Tetragonal PdNiAl4 from first principles

This crystal was built from PtCuAl4 (P4/mmm; itself made from Al2Cu by substitution) by replacing Pt by Ag, then replacing Ag by Pd, then replacing Cu by Ni.

Method
We optimised the atoms and lattice with plane-wave PBE in Quantum ESPRESSO, keeping the symmetry. For comparison we relaxed it with the machine-learned potential PET-OMat-S.

Computing times, on virtual CPUs of a shared server
Method | k-points | One run
PBE (Quantum ESPRESSO) | 9×9×7 | 1.7 min on 2 CPUs
SCAN (VASP) | 9×9×7 | not given
PET-OMat-S | n/a | under 1 s on 1 CPU
One run is the wall time to compute the 6-atom cell from scratch, at fixed geometry with those k-points, plus any analysis of its bands, orbitals and charges, which differs between methods.

A machine-learned potential finds that this structure, once disturbed, distorts and gains at least 51 meV per atom. The density of states is a broadened average over interpolated bands, and can be 20% or more from the value at the Fermi level itself. The properties listed below are for a state with no moment on Ni.

Structure
The crystal is tetragonal (P4/mmm). Its primitive cell in extended XYZ format, in Å:
6
Lattice="4.1991 0 0 0 4.1991 0 0 0 5.6222" pbc="T T T"
Al 2.1 0 1.335
Al 0 2.1 1.335
Al 2.1 0 4.288
Al 0 2.1 4.288
Ni 0 0 0
Pd 0 0 2.811

Properties
Formation energy (eV/atom): PBE gives −0.423, PET-OMat-S gives −0.451
Volume per atom (Å³): PBE gives 16.52, PET-OMat-S gives 16.34
Bulk modulus (GPa): PET-OMat-S gives 110
Density of states at E_F (states/eV per atom): PBE gives 0.46

It has no band gap in PBE, and the states at the Fermi level are mainly Al p and Ni d.

Stability
At 0 K, PET-OMat-S finds it unstable, with imaginary vibration in a supercell of 48 atoms (down to 152i cm⁻¹).